Relaxed structures: Li2MnCl4

Biaxial strain was applied to Li2MnCl4 in the (001) plane. Positive strain is tensile. Indices refer to the conventional cell of the ordered crystal (I-42m). The atoms and the rest of the lattice relaxed, so that the only stress is the imposed one.

Li2MnCl4 (I-42m), spin-polarized, relaxed in SOGGA (VASP):
{"group": "I-42m", "cell": {"a": 5.532, "c": 10.633}, "sites": [["Cl", "8i", 0.2428, 0.2428, 0.8738], ["Li", "4d", 0, 0.5, 0.25], ["Mn", "2a", 0, 0, 0]]}

Li2MnCl4 (I-42m), spin-polarized, relaxed in LDA (GPAW):
{"group": "I-42m", "cell": {"a": 5.312, "c": 10.541}, "sites": [["Cl", "8i", 0.2458, 0.2458, 0.3782], ["Li", "4d", 0, 0.5, 0.25], ["Mn", "2a", 0, 0, 0]]}

Li2MnCl4 (I-42m), +0.8% biaxial strain in the (001) plane, spin-polarized, relaxed in PBEsol (VASP):
{"group": "I-42m", "cell": {"a": 5.583, "c": 10.56}, "sites": [["Cl", "8i", 0.2417, 0.2417, 0.8734], ["Li", "4d", 0, 0.5, 0.25], ["Mn", "2a", 0, 0, 0]]}

Li2MnCl4 (I-42m), +0.8% biaxial strain in the (001) plane, spin-polarized, relaxed in LDA (GPAW):
{"group": "I-42m", "cell": {"a": 5.354, "c": 10.43}, "sites": [["Cl", "8i", 0.2468, 0.2468, 0.378], ["Li", "4d", 0, 0.5, 0.25], ["Mn", "2a", 0, 0, 0]]}

Li2MnCl4 (I-42m), +1.6% biaxial strain in the (001) plane, spin-polarized, relaxed in PBEsol (VASP):
{"group": "I-42m", "cell": {"a": 5.627, "c": 10.45}, "sites": [["Cl", "8i", 0.2405, 0.2405, 0.873], ["Li", "4d", 0, 0.5, 0.25], ["Mn", "2a", 0, 0, 0]]}

Li2MnCl4 (I-42m), +1.6% biaxial strain in the (001) plane, spin-polarized, relaxed in LDA (GPAW):
{"group": "I-42m", "cell": {"a": 5.397, "c": 10.315}, "sites": [["Cl", "8i", 0.2478, 0.2478, 0.3777], ["Li", "4d", 0, 0.5, 0.25], ["Mn", "2a", 0, 0, 0]]}

Li2MnCl4 (I-42m), +2.4% biaxial strain in the (001) plane, spin-polarized, relaxed in PBEsol (VASP):
{"group": "I-42m", "cell": {"a": 5.672, "c": 10.336}, "sites": [["Cl", "8i", 0.2395, 0.2395, 0.8725], ["Li", "4d", 0, 0.5, 0.25], ["Mn", "2a", 0, 0, 0]]}

Li2MnCl4 (I-42m), +2.4% biaxial strain in the (001) plane, spin-polarized, relaxed in SOGGA (VASP):
{"group": "I-42m", "cell": {"a": 5.666, "c": 10.296}, "sites": [["Cl", "8i", 0.2395, 0.2395, 0.8725], ["Li", "4d", 0, 0.5, 0.25], ["Mn", "2a", 0, 0, 0]]}

Li2MnCl4 (I-42m), +2.4% biaxial strain in the (001) plane, spin-polarized, relaxed in LDA (GPAW):
{"group": "I-42m", "cell": {"a": 5.439, "c": 10.198}, "sites": [["Cl", "8i", 0.2488, 0.2488, 0.3775], ["Li", "4d", 0, 0.5, 0.25], ["Mn", "2a", 0, 0, 0]]}

Li2MnCl4 (I-42m), +2.4% biaxial strain in the (001) plane, other dimensions held, spin-polarized, relaxed in PBEsol (VASP):
{"group": "I-42m", "cell": {"a": 5.672, "c": 10.666}, "sites": [["Cl", "8i", 0.2354, 0.2354, 0.8713], ["Li", "4d", 0, 0.5, 0.25], ["Mn", "2a", 0, 0, 0]]}

Li2MnCl4 (I-42m), +2.4% biaxial strain in the (001) plane, other dimensions held, spin-polarized, relaxed in LDA (GPAW):
{"group": "I-42m", "cell": {"a": 5.439, "c": 10.544}, "sites": [["Cl", "8i", 0.2469, 0.2469, 0.876], ["Li", "4d", 0, 0.5, 0.25], ["Mn", "2a", 0, 0, 0]]}
